Relaxed structures: Sr3Ag11

In Sr3Ag11, one Sr atom in 6 (16-fold site) was replaced by La or Hf. All runs used one cell of 28 atoms, in which the atoms and the lattice relaxed.

La substituting for Sr (16-fold site) in Sr3Ag11 (C2/m), 1 in 6, relaxed in PBEsol:
28
Lattice="2.2972 4.8586 6.8396 2.2972 -4.8586 6.8396 9.1851 0 0.0012" pbc="T T T"
Ag 2.285 -1.391 2.43
Ag 6.897 -1.393 2.427
Ag 2.285 1.391 2.43
Ag 6.897 1.393 2.427
Sr 4.592 0 4.219
La 9.183 0 4.209
Ag 2.298 -2.139 5.164
Ag 6.891 -2.143 5.167
Ag 2.298 2.139 5.164
Ag 6.891 2.143 5.167
Ag 4.593 -2.009 6.841
Ag 9.187 -1.977 6.838
Ag 6.906 0 6.841
Ag 11.472 0 6.848
Ag 4.593 2.009 6.841
Ag 9.187 1.977 6.838
Ag 6.887 -2.162 8.511
Ag 11.481 -2.169 8.51
Ag 6.887 2.162 8.511
Ag 11.481 2.169 8.51
Sr 4.588 0 9.464
Sr 9.193 0 9.474
Ag 6.89 -1.402 11.256
Ag 11.484 -1.405 11.26
Ag 6.89 1.402 11.256
Ag 11.484 1.405 11.26
Sr 9.199 0 13.674
Sr 13.77 0 13.669

La substituting for Sr (16-fold site) in Sr3Ag11 (C2/m), 1 in 6, relaxed in HSE06:
28
Lattice="2.352 4.959 7.0209 2.352 -4.959 7.0209 9.4027 0 0.0017" pbc="T T T"
Ag 2.341 -1.422 2.499
Ag 7.06 -1.425 2.491
Ag 2.341 1.422 2.499
Ag 7.06 1.425 2.491
Sr 4.701 0 4.338
La 9.4 0 4.318
Ag 2.352 -2.172 5.303
Ag 7.056 -2.18 5.301
Ag 2.352 2.172 5.303
Ag 7.056 2.18 5.301
Ag 4.701 -2.086 7.024
Ag 9.405 -2.038 7.018
Ag 7.086 0 7.017
Ag 11.736 0 7.035
Ag 9.405 2.038 7.018
Ag 4.701 2.086 7.024
Ag 7.05 -2.201 8.733
Ag 11.753 -2.216 8.739
Ag 7.05 2.201 8.733
Ag 11.753 2.216 8.739
Sr 4.695 0 9.709
Sr 9.413 0 9.723
Ag 7.052 -1.436 11.554
Ag 11.758 -1.44 11.561
Ag 7.052 1.436 11.554
Ag 11.758 1.44 11.561
Sr 9.42 0 14.033
Sr 14.097 0 14.034

Hf substituting for Sr (16-fold site) in Sr3Ag11 (C2/m), 1 in 6, relaxed in PBEsol:
28
Lattice="2.2774 4.8086 6.8749 2.2774 -4.8086 6.8749 9.0346 0 0.0258" pbc="T T T"
Sr 0.02 0 0.061
Ag 6.968 -1.357 2.497
Ag 6.968 1.357 2.497
Ag 2.042 -1.367 2.584
Ag 2.042 1.367 2.584
Sr 4.486 0 4.207
Hf 9.069 0 4.392
Ag 2.277 -2.152 5.214
Ag 6.83 -1.962 5.153
Ag 6.83 1.962 5.153
Ag 2.277 2.152 5.214
Ag 11.045 0 6.737
Ag 4.629 -2.052 6.918
Ag 8.982 -1.983 6.86
Ag 8.982 1.983 6.86
Ag 4.629 2.052 6.918
Ag 6.811 0 7.019
Ag 11.326 -2.029 8.427
Ag 11.326 2.029 8.427
Ag 6.797 -2.274 8.677
Ag 6.797 2.274 8.677
Sr 4.583 0 9.512
Sr 9.038 0 9.502
Ag 11.317 -1.48 11.19
Ag 11.317 1.48 11.19
Ag 6.856 -1.385 11.372
Ag 6.856 1.385 11.372
Sr 9.153 0 13.646

Hf substituting for Sr (16-fold site) in Sr3Ag11 (C2/m), 1 in 6, relaxed in HSE06:
28
Lattice="2.3368 4.9046 7.063 2.3368 -4.9046 7.063 9.2332 0 0.0387" pbc="T T T"
Sr 0.039 0 0.087
Ag 7.158 -1.385 2.585
Ag 7.158 1.385 2.585
Ag 2.051 -1.398 2.672
Ag 2.051 1.398 2.672
Sr 4.575 0 4.32
Hf 9.274 0 4.52
Ag 6.995 -1.969 5.297
Ag 6.995 1.969 5.297
Ag 2.332 -2.192 5.361
Ag 2.332 2.192 5.361
Ag 11.2 0 6.898
Ag 4.766 -2.129 7.122
Ag 9.176 -2.064 7.057
Ag 4.766 2.129 7.122
Ag 9.176 2.064 7.057
Ag 6.99 0 7.232
Ag 11.592 -2.038 8.636
Ag 11.592 2.038 8.636
Ag 6.963 -2.333 8.942
Ag 6.963 2.333 8.942
Sr 4.703 0 9.781
Sr 9.249 0 9.765
Ag 11.578 -1.549 11.478
Ag 11.578 1.549 11.478
Ag 7.028 -1.418 11.7
Ag 7.028 1.418 11.7
Sr 9.387 0 14.005
